Relaxed structures: Ca4SnPbO8

Biaxial strain was applied to Ca4SnPbO8 in the (100) plane. Positive strain is tensile. Indices refer to the conventional cell of the ordered crystal (P2/m). The atoms and the rest of the lattice relaxed, so that the only stress is the imposed one.

Ca4SnPbO8 (P2/m), relaxed in r2SCAN (VASP):
{"group": "P2/m", "cell": {"a": 5.81, "b": 3.333, "c": 9.772, "beta": 90.23}, "sites": [["Ca", "2n", 0.0723, 0.5, 0.3219], ["Ca", "2n", 0.4283, 0.5, 0.8144], ["O", "2m", 0.1381, 0, 0.7978], ["O", "2m", 0.3634, 0, 0.3086], ["O", "2n", 0.2419, 0.5, 0.0487], ["O", "2n", 0.2752, 0.5, 0.5477], ["Pb", "1a", 0, 0, 0], ["Sn", "1g", 0.5, 0, 0.5]]}

Ca4SnPbO8 (P2/m), -1% biaxial strain in the (100) plane, relaxed in r2SCAN (VASP):
{"group": "P2/m", "cell": {"a": 5.843, "b": 3.3, "c": 9.674, "beta": 90.19}, "sites": [["Ca", "2n", 0.0737, 0.5, 0.3217], ["Ca", "2n", 0.4272, 0.5, 0.8146], ["O", "2m", 0.1372, 0, 0.7965], ["O", "2m", 0.3642, 0, 0.3072], ["O", "2n", 0.2422, 0.5, 0.049], ["O", "2n", 0.2754, 0.5, 0.5481], ["Pb", "1a", 0, 0, 0], ["Sn", "1g", 0.5, 0, 0.5]]}

Ca4SnPbO8 (P2/m), -1% biaxial strain in the (100) plane, relaxed in PBE (VASP):
{"group": "P2/m", "cell": {"a": 5.883, "b": 3.329, "c": 9.793, "beta": 90.32}, "sites": [["Ca", "2n", 0.0734, 0.5, 0.322], ["Ca", "2n", 0.4272, 0.5, 0.8144], ["O", "2m", 0.1373, 0, 0.7959], ["O", "2m", 0.3641, 0, 0.3068], ["O", "2n", 0.2444, 0.5, 0.0482], ["O", "2n", 0.2729, 0.5, 0.5473], ["Pb", "1a", 0, 0, 0], ["Sn", "1g", 0.5, 0, 0.5]]}

Ca4SnPbO8 (P2/m), -2% biaxial strain in the (100) plane, relaxed in r2SCAN (VASP):
{"group": "P2/m", "cell": {"a": 5.879, "b": 3.266, "c": 9.576, "beta": 90.16}, "sites": [["Ca", "2n", 0.0751, 0.5, 0.3217], ["Ca", "2n", 0.4261, 0.5, 0.815], ["O", "2m", 0.1366, 0, 0.7953], ["O", "2m", 0.3648, 0, 0.3058], ["O", "2n", 0.2424, 0.5, 0.0494], ["O", "2n", 0.2757, 0.5, 0.5486], ["Pb", "1a", 0, 0, 0], ["Sn", "1g", 0.5, 0, 0.5]]}

Ca4SnPbO8 (P2/m), -2% biaxial strain in the (100) plane, relaxed in PBE (VASP):
{"group": "P2/m", "cell": {"a": 5.918, "b": 3.296, "c": 9.694, "beta": 90.29}, "sites": [["Ca", "2n", 0.0751, 0.5, 0.3218], ["Ca", "2n", 0.4259, 0.5, 0.8146], ["O", "2m", 0.1363, 0, 0.7946], ["O", "2m", 0.3651, 0, 0.3053], ["O", "2n", 0.2446, 0.5, 0.0485], ["O", "2n", 0.2731, 0.5, 0.5477], ["Pb", "1a", 0, 0, 0], ["Sn", "1g", 0.5, 0, 0.5]]}

Ca4SnPbO8 (P2/m), -3% biaxial strain in the (100) plane, relaxed in r2SCAN (VASP):
{"group": "P2/m", "cell": {"a": 5.916, "b": 3.233, "c": 9.479, "beta": 90.13}, "sites": [["Ca", "2n", 0.0768, 0.5, 0.3217], ["Ca", "2n", 0.4248, 0.5, 0.8154], ["O", "2m", 0.1358, 0, 0.794], ["O", "2m", 0.3654, 0, 0.3044], ["O", "2n", 0.2426, 0.5, 0.0499], ["O", "2n", 0.2759, 0.5, 0.5492], ["Pb", "1a", 0, 0, 0], ["Sn", "1g", 0.5, 0, 0.5]]}

Ca4SnPbO8 (P2/m), -3% biaxial strain in the (100) plane, relaxed in PBE (VASP):
{"group": "P2/m", "cell": {"a": 5.954, "b": 3.262, "c": 9.595, "beta": 90.26}, "sites": [["Ca", "2n", 0.077, 0.5, 0.3216], ["Ca", "2n", 0.4244, 0.5, 0.8149], ["O", "2m", 0.1352, 0, 0.7933], ["O", "2m", 0.366, 0, 0.3038], ["O", "2n", 0.2448, 0.5, 0.0489], ["O", "2n", 0.2734, 0.5, 0.5482], ["Pb", "1a", 0, 0, 0], ["Sn", "1g", 0.5, 0, 0.5]]}

Ca4SnPbO8 (P2/m), -3% biaxial strain in the (100) plane, other dimensions held, relaxed in r2SCAN (VASP):
{"group": "P2/m", "cell": {"a": 5.81, "b": 3.233, "c": 9.479, "beta": 90.2}, "sites": [["Ca", "2n", 0.0748, 0.5, 0.3223], ["Ca", "2n", 0.4261, 0.5, 0.8156], ["O", "2m", 0.1373, 0, 0.7944], ["O", "2m", 0.3638, 0, 0.3047], ["O", "2n", 0.2441, 0.5, 0.0495], ["O", "2n", 0.274, 0.5, 0.549], ["Pb", "1a", 0, 0, 0], ["Sn", "1g", 0.5, 0, 0.5]]}

Ca4SnPbO8 (P2/m), -3% biaxial strain in the (100) plane, other dimensions held, relaxed in PBE (VASP):
{"group": "P2/m", "cell": {"a": 5.849, "b": 3.262, "c": 9.595, "beta": 90.34}, "sites": [["Ca", "2n", 0.0747, 0.5, 0.3224], ["Ca", "2n", 0.426, 0.5, 0.8151], ["O", "2m", 0.1371, 0, 0.7939], ["O", "2m", 0.364, 0, 0.3043], ["O", "2n", 0.2462, 0.5, 0.0486], ["O", "2n", 0.2717, 0.5, 0.5482], ["Pb", "1a", 0, 0, 0], ["Sn", "1g", 0.5, 0, 0.5]]}
